Crystal record: Fe2Ir3RhPt3 (Cm)

Fe2Ir3RhPt3 was modelled from Fe2Ir4Ni3 (C2/m) by replacing Ni by Pt, then replacing 25% of the Ir by Rh in an ordered pattern.

How was it computed?
We optimised the atoms and lattice with plane-wave PBEsol in our DFT code, keeping the symmetry. For comparison we relaxed it with the hybrid HSE06 (our DFT code) and the machine-learned potential MACE-MPA-0.

Computing times, on virtual CPUs of a shared AMD EPYC server
Method | k-points | One run
PBEsol (our DFT code) | 9×9×4 | 2.2 min on 2 CPUs
r2SCAN (Quantum ESPRESSO) | 9×9×4 | not given
TM (VASP) | 9×9×4 | not given
HSE06 (our DFT code) | 9×9×4 | 2.1 min on 16 CPUs
MACE-MPA-0 | n/a | under 1 s on 1 CPU
PBEsol+DMFT (w2dynamics) | 10×10×4 | not given
One run is the wall time to compute the 9-atom cell from scratch, at fixed geometry with those k-points, plus any analysis of its bands, orbitals and charges, which differs between methods. DMFT's k-points and times are for primitive cells, which can have fewer atoms, and one run covers its bands and all the iterations of its loop.

HSE06 tends to make a metal's bands too wide and its moments too large, so a GGA is often nearer to measurement. Bulk Fe2Ir3RhPt3 was computed with parallel spins. At its relaxed geometry under PBEsol, the lower of two antiparallel starts ends about 30 meV per magnetic atom lower, so the moment, gap and stability given are not the ground state's.

Where are the atoms?
data_Fe2Ir3RhPt3
_symmetry_space_group_name_H-M 'Cm'
_symmetry_Int_Tables_number 8
_cell_length_a 8.45
_cell_length_b 3.831
_cell_length_c 8.053
_cell_angle_alpha 90
_cell_angle_beta 107.87
_cell_angle_gamma 90
loop_
_atom_site_label
_atom_site_fract_x
_atom_site_fract_y
_atom_site_fract_z
Fe1 0.6678 0 0.219
Fe2 0.3323 0 0.7818
Pt1 0.0009 0 0.9999
Pt2 0.6697 0 0.558
Pt3 0.3283 0 0.4421
Rh1 0.0056 0 0.6702
Ir1 0.9941 0 0.3295
Ir2 0.6658 0 0.8901
Ir3 0.3355 0 0.1094

What does the calculation predict?
Property | PBEsol | HSE06 | MACE-MPA-0
Formation energy (eV/atom) | −0.037 | n/a | −0.055
Spin moment per atom (μB) | 0.65 | 1.04 | n/a
Volume per atom (Å³) | 13.78 | n/a | 14.37
Bulk modulus (GPa) | n/a | n/a | 277

It has no band gap in PBEsol, and the states at the Fermi level are mainly Ir d, Fe d and Pt d. It has none in HSE06 either. Dynamical mean-field theory (PBEsol+DMFT in w2dynamics; U = 6.6 eV and J = 0.82 eV on Fe d; U = 4.5 eV and J = 0.67 eV on Rh d) describes the paramagnet at 600 K. Such results depend on U and J. The paramagnet is a bad metal, in which d electrons of Fe scatter too strongly to form quasiparticles, so it has no mass enhancement. It has unscreened d moments of up to 2.3 μB.

What is known of its stability?
At 0 K, MACE-MPA-0 finds no imaginary vibration in a supercell of 72 atoms. Its PBEsol energy of mixing from Fe2Ir4Pt3 and Fe2Rh4Pt3 in the C2/m structure is −8 meV/atom.